Crystal record: Ca3Bi3As2PSe2S (P1)

Ca3Bi3As2PSe2S was built from CaYAsS (R3m) by replacing 33.3% of the As by P in an ordered pattern, then replacing Y by Bi, then replacing 66.7% of the S by Se in an ordered pattern.

We optimised the atoms and lattice with plane-wave HSE06 in our DFT code. For comparison we relaxed it with r2SCAN (our DFT code) and the machine-learned potential MACE-MPA-0.

Computing times, on virtual CPUs of a shared AMD EPYC server
Method | k-points | One run
HSE06 (our DFT code) | 2×2×2 | 76 s on 1 CPU
r2SCAN (our DFT code) | 4×4×4 | 2.6 min on 1 CPU
GLLB-SC (GPAW) | 4×4×4 | not given
mTASK (VASP) | 4×4×4 | not given
CAM-B3LYP (VASP) | 2×2×2 | not given
MACE-MPA-0 | n/a | under 1 s on 1 CPU
One run is the wall time to compute the 12-atom cell from scratch, at fixed geometry with those k-points, plus any analysis of its bands, orbitals and charges, which differs between methods. Semilocal runs correct the energies, forces and stresses of HSE06 (our DFT code) for a coarse k-mesh, and a single run's time leaves them out.

Spin-orbit coupling is left out of the properties listed below, though the crystal holds Bi. The formation energy's elemental references include orthorhombic P and the S8 molecule. The HSE06 k-mesh is coarse, which can put its gap about 0.05 eV off.

Property | HSE06 | r2SCAN | MACE-MPA-0
Band gap (eV) | 1.43 | 1.26 | n/a
Formation energy (eV/atom) | −0.955 | −1.032 | −0.857
Volume per atom (Å³) | 26.32 | 26.44 | 26.91
Bulk modulus (GPa) | 53 | 53 | 48

CAM-B3LYP typically makes a semiconductor's gap 2.5 eV too wide. The hybrid CAM-B3LYP in the program VASP disagrees on the band gap, giving 3.69 eV. mTASK in the program VASP disagrees on the band gap, giving 1.84 eV.

At 0 K, PBEsol in our DFT code finds no imaginary vibration at the zone centre.

The crystal is triclinic, P1 (No. 1), with a = 7.214 Å, b = 7.216 Å, c = 7.405 Å, α = 71.1°, β = 80.7°, γ = 60.0°. Its sites are Se (0.336, 0.076, 0.765), (0.999, 0.746, 0.765); S (0.666, 0.410, 0.771); Ca (0.991, 0.017, 0.989), (0.340, 0.337, 0.988), (0.671, 0.656, 0.989); P (0.002, 0.243, 0.266); As (0.330, 0.581, 0.261), (0.667, 0.913, 0.261); Bi (0.672, 0.175, 0.478), (0.999, 0.502, 0.477), (0.328, 0.846, 0.477).